Relaxed structures: MnCoNi2

In MnCoNi2, one Mn atom in 8 was replaced by Ti or V. All runs used one cell of 32 atoms, in which the atoms and the lattice relaxed.

MnCoNi2 (P4/mmm), spin-polarized, relaxed in r2SCAN:
{"group": "P4/mmm", "cell": {"a": 3.626, "c": 3.47}, "sites": [["Co", "1c", 0.5, 0.5, 0], ["Mn", "1a", 0, 0, 0], ["Ni", "2e", 0, 0.5, 0.5]]}

Ti substituting for Mn in MnCoNi2 (P4/mmm), 1 in 8, spin-polarized, relaxed in r2SCAN (doubtful):
{"group": "I4/mmm", "cell": {"a": 10.22, "c": 7.0}, "sites": [["Co", "8i", 0, 0.2507, 0], ["Co", "8j", 0, 0.2506, 0.5], ["Mn", "2b", 0, 0, 0.5], ["Mn", "4c", 0, 0.5, 0], ["Mn", "8h", 0.2482, 0.2482, 0], ["Ni", "16k", 0.1251, 0.3749, 0.25], ["Ni", "16m", 0.1252, 0.1252, 0.2514], ["Ti", "2a", 0, 0, 0]]}

Ti substituting for Mn in MnCoNi2 (P4/mmm), 1 in 8, spin-polarized, relaxed in PBEsol:
{"group": "I4/mmm", "cell": {"a": 9.789, "c": 7.126}, "sites": [["Co", "8i", 0, 0.2516, 0], ["Co", "8j", 0, 0.2507, 0.5], ["Mn", "2b", 0, 0, 0.5], ["Mn", "4c", 0, 0.5, 0], ["Mn", "8h", 0.248, 0.248, 0], ["Ni", "16k", 0.1249, 0.3751, 0.25], ["Ni", "16m", 0.1257, 0.1257, 0.2532], ["Ti", "2a", 0, 0, 0]]}

V substituting for Mn in MnCoNi2 (P4/mmm), 1 in 8, spin-polarized, relaxed in r2SCAN (doubtful):
{"group": "I4/mmm", "cell": {"a": 10.116, "c": 7.061}, "sites": [["Co", "8i", 0, 0.2463, 0], ["Co", "8j", 0, 0.2515, 0.5], ["Mn", "2b", 0, 0, 0.5], ["Mn", "4c", 0, 0.5, 0], ["Mn", "8h", 0.2468, 0.2468, 0], ["Ni", "16k", 0.1254, 0.3746, 0.25], ["Ni", "16m", 0.124, 0.124, 0.252], ["V", "2a", 0, 0, 0]]}

V substituting for Mn in MnCoNi2 (P4/mmm), 1 in 8, spin-polarized, relaxed in PBEsol:
{"group": "I4/mmm", "cell": {"a": 9.764, "c": 7.122}, "sites": [["Co", "8i", 0, 0.2473, 0], ["Co", "8j", 0, 0.2498, 0.5], ["Mn", "2b", 0, 0, 0.5], ["Mn", "4c", 0, 0.5, 0], ["Mn", "8h", 0.2491, 0.2491, 0], ["Ni", "16k", 0.1252, 0.3748, 0.25], ["Ni", "16m", 0.1245, 0.1245, 0.2508], ["V", "2a", 0, 0, 0]]}
